Relaxed structures: Sn2Ge3SiN8

One point defect at a time was put into Sn2Ge3SiN8: N vacancy (site 5 of 6); N vacancy (site 6 of 6); Sn vacancy (6-fold site). The perfect cell has 28 atoms. Its lattice was held, and the atoms relaxed.

A neutral N vacancy (site 5 of 6) in Sn2Ge3SiN8 (Cm), 28-atom cell, relaxed in PBEsol (VASP):
27
Lattice="0 -5.9427 0 -5.2165 -2.9713 0.0229 -3.4344 0 -9.7052" pbc="T T T"
Ge -7.747 -7.43 -9.072
Sn -5.149 -5.943 -9.098
Ge -7.747 -4.455 -9.072
N -3.314 -5.943 -8.092
N -3.194 -2.971 -7.918
N -6.128 -7.339 -7.826
N -6.128 -4.546 -7.826
Ge -5.125 -2.971 -7.165
Si -6.857 -5.943 -6.67
Sn -3.435 -5.943 -6.092
N -2.368 -4.31 -5.503
N -2.368 -1.632 -5.503
N -5.403 -5.943 -5.394
Sn -3.679 -2.971 -4.437
Ge -6.18 -7.357 -4.098
Ge -6.18 -4.529 -4.098
N -1.82 -2.971 -3.21
N -4.509 -7.516 -2.987
N -1.615 -5.943 -3.045
N -4.509 -4.369 -2.987
Ge -3.54 -5.943 -2.377
Si -5.164 -2.971 -1.763
Sn -1.712 -2.971 -1.188
N -0.654 -4.615 -0.651
N -0.654 -1.328 -0.651
N -3.671 -2.971 -0.581
N -3.526 -5.943 -0.499

A neutral N vacancy (site 6 of 6) in Sn2Ge3SiN8 (Cm), 28-atom cell, relaxed in PBEsol (VASP):
27
Lattice="0 -5.9427 0 -5.2165 -2.9713 0.0229 -3.4344 0 -9.7052" pbc="T T T"
Ge -7.793 -7.451 -9.091
Sn -5.163 -5.943 -9.07
Ge -7.793 -4.434 -9.091
N -3.321 -5.943 -8.059
N -3.372 -2.971 -7.891
N -6.191 -7.303 -7.804
N -6.191 -4.582 -7.804
Ge -5.289 -2.971 -7.227
Si -7.137 -5.943 -6.742
Sn -3.63 -5.943 -5.989
N -2.307 -4.284 -5.524
N -2.307 -1.658 -5.524
N -5.225 -2.971 -5.337
Sn -3.412 -2.971 -4.255
Ge -6.095 -7.487 -4.188
Ge -6.095 -4.399 -4.188
N -1.549 -2.971 -3.255
N -4.424 -7.536 -2.967
N -1.565 -5.943 -3.032
N -4.424 -4.349 -2.967
Ge -3.524 -5.943 -2.363
Si -5.167 -2.971 -1.768
Sn -1.697 -2.971 -1.223
N -0.676 -4.625 -0.651
N -0.676 -1.318 -0.651
N -3.664 -2.971 -0.58
N -3.561 -5.943 -0.464
